Relaxed structures: ZrTiPd2Si4

Biaxial strain was applied to ZrTiPd2Si4 in the (001) plane. Positive strain is tensile. Indices refer to the conventional cell of the ordered crystal (Pm). The atoms and the rest of the lattice relaxed, so that the only stress is the imposed one.

ZrTiPd2Si4 (Pm), -1.5% biaxial strain in the (001) plane, relaxed in r2SCAN (VASP):
{"group": "Pm", "cell": {"a": 4.773, "b": 3.651, "c": 7.163, "beta": 90.33}, "sites": [["Pd", "1a", 0.6382, 0, 0.645], ["Pd", "1a", 0.8701, 0, 0.1753], ["Si", "1a", 0.1502, 0, 0.5423], ["Si", "1a", 0.3549, 0, 0.0684], ["Si", "1b", 0.6486, 0.5, 0.9695], ["Si", "1b", 0.8461, 0.5, 0.4452], ["Ti", "1b", 0.3545, 0.5, 0.3301], ["Zr", "1b", 0.1374, 0.5, 0.824]]}

ZrTiPd2Si4 (Pm), -1.5% biaxial strain in the (001) plane, relaxed in PBEsol (VASP):
{"group": "Pm", "cell": {"a": 4.769, "b": 3.681, "c": 6.884, "beta": 90.13}, "sites": [["Pd", "1a", 0.6337, 0, 0.3361], ["Pd", "1a", 0.8719, 0, 0.8197], ["Si", "1a", 0.1502, 0, 0.4634], ["Si", "1a", 0.3553, 0, 0.9373], ["Si", "1b", 0.6538, 0.5, 0.0361], ["Si", "1b", 0.839, 0.5, 0.5531], ["Ti", "1b", 0.3558, 0.5, 0.6753], ["Zr", "1b", 0.1403, 0.5, 0.179]]}

ZrTiPd2Si4 (Pm), -0.75% biaxial strain in the (001) plane, relaxed in r2SCAN (VASP):
{"group": "Pm", "cell": {"a": 4.81, "b": 3.679, "c": 7.068, "beta": 90.3}, "sites": [["Pd", "1a", 0.6364, 0, 0.6474], ["Pd", "1a", 0.8723, 0, 0.1758], ["Si", "1a", 0.1481, 0, 0.5413], ["Si", "1a", 0.3571, 0, 0.0677], ["Si", "1b", 0.6489, 0.5, 0.9675], ["Si", "1b", 0.8451, 0.5, 0.4452], ["Ti", "1b", 0.3548, 0.5, 0.3302], ["Zr", "1b", 0.1373, 0.5, 0.8249]]}

ZrTiPd2Si4 (Pm), -0.75% biaxial strain in the (001) plane, relaxed in PBEsol (VASP):
{"group": "Pm", "cell": {"a": 4.806, "b": 3.709, "c": 6.802, "beta": 90.21}, "sites": [["Pd", "1a", 0.6314, 0, 0.3344], ["Pd", "1a", 0.8739, 0, 0.8203], ["Si", "1a", 0.1484, 0, 0.4638], ["Si", "1a", 0.3573, 0, 0.9377], ["Si", "1b", 0.6536, 0.5, 0.0376], ["Si", "1b", 0.839, 0.5, 0.5537], ["Ti", "1b", 0.3565, 0.5, 0.6746], ["Zr", "1b", 0.1399, 0.5, 0.1779]]}

ZrTiPd2Si4 (Pm), +0.75% biaxial strain in the (001) plane, relaxed in r2SCAN (VASP):
{"group": "Pm", "cell": {"a": 4.883, "b": 3.735, "c": 6.885, "beta": 90.18}, "sites": [["Pd", "1a", 0.6325, 0, 0.6543], ["Pd", "1a", 0.8761, 0, 0.177], ["Si", "1a", 0.1445, 0, 0.5391], ["Si", "1a", 0.3609, 0, 0.0657], ["Si", "1b", 0.6499, 0.5, 0.963], ["Si", "1b", 0.843, 0.5, 0.4446], ["Ti", "1b", 0.3557, 0.5, 0.33], ["Zr", "1b", 0.1375, 0.5, 0.8262]]}

ZrTiPd2Si4 (Pm), +0.75% biaxial strain in the (001) plane, relaxed in PBEsol (VASP):
{"group": "Pm", "cell": {"a": 4.878, "b": 3.765, "c": 6.651, "beta": 90.4}, "sites": [["Pd", "1a", 0.6272, 0, 0.3303], ["Pd", "1a", 0.8772, 0, 0.821], ["Si", "1a", 0.1457, 0, 0.4649], ["Si", "1a", 0.3604, 0, 0.9387], ["Si", "1b", 0.6531, 0.5, 0.0404], ["Si", "1b", 0.8389, 0.5, 0.5551], ["Ti", "1b", 0.358, 0.5, 0.6736], ["Zr", "1b", 0.1395, 0.5, 0.1761]]}

ZrTiPd2Si4 (Pm), +1.5% biaxial strain in the (001) plane, relaxed in r2SCAN (VASP):
{"group": "Pm", "cell": {"a": 4.919, "b": 3.763, "c": 6.799, "beta": 90.06}, "sites": [["Pd", "1a", 0.63, 0, 0.6588], ["Pd", "1a", 0.8781, 0, 0.1777], ["Si", "1a", 0.1428, 0, 0.5379], ["Si", "1a", 0.3626, 0, 0.0645], ["Si", "1b", 0.6503, 0.5, 0.9608], ["Si", "1b", 0.8421, 0.5, 0.4441], ["Ti", "1b", 0.3564, 0.5, 0.3298], ["Zr", "1b", 0.1376, 0.5, 0.8265]]}

ZrTiPd2Si4 (Pm), +1.5% biaxial strain in the (001) plane, relaxed in PBEsol (VASP):
{"group": "Pm", "cell": {"a": 4.915, "b": 3.793, "c": 6.581, "beta": 90.5}, "sites": [["Pd", "1a", 0.6254, 0, 0.3284], ["Pd", "1a", 0.8783, 0, 0.8211], ["Si", "1a", 0.1448, 0, 0.4654], ["Si", "1a", 0.3615, 0, 0.9392], ["Si", "1b", 0.653, 0.5, 0.0416], ["Si", "1b", 0.839, 0.5, 0.5558], ["Ti", "1b", 0.3588, 0.5, 0.6732], ["Zr", "1b", 0.1394, 0.5, 0.1753]]}

ZrTiPd2Si4 (Pm), +1.5% biaxial strain in the (001) plane, other dimensions held, relaxed in r2SCAN (VASP):
{"group": "Pm", "cell": {"a": 4.919, "b": 3.763, "c": 6.975, "beta": 90.26}, "sites": [["Pd", "1a", 0.6366, 0, 0.6461], ["Pd", "1a", 0.8738, 0, 0.1754], ["Si", "1a", 0.1456, 0, 0.5414], ["Si", "1a", 0.3595, 0, 0.068], ["Si", "1b", 0.6486, 0.5, 0.9651], ["Si", "1b", 0.8446, 0.5, 0.444], ["Ti", "1b", 0.3535, 0.5, 0.3321], ["Zr", "1b", 0.1378, 0.5, 0.8279]]}

ZrTiPd2Si4 (Pm), +1.5% biaxial strain in the (001) plane, other dimensions held, relaxed in PBEsol (VASP):
{"group": "Pm", "cell": {"a": 4.915, "b": 3.793, "c": 6.725, "beta": 90.31}, "sites": [["Pd", "1a", 0.6287, 0, 0.3328], ["Pd", "1a", 0.8769, 0, 0.8211], ["Si", "1a", 0.1455, 0, 0.4638], ["Si", "1a", 0.3601, 0, 0.9377], ["Si", "1b", 0.653, 0.5, 0.0408], ["Si", "1b", 0.8392, 0.5, 0.5558], ["Ti", "1b", 0.3567, 0.5, 0.6727], ["Zr", "1b", 0.14, 0.5, 0.1753]]}
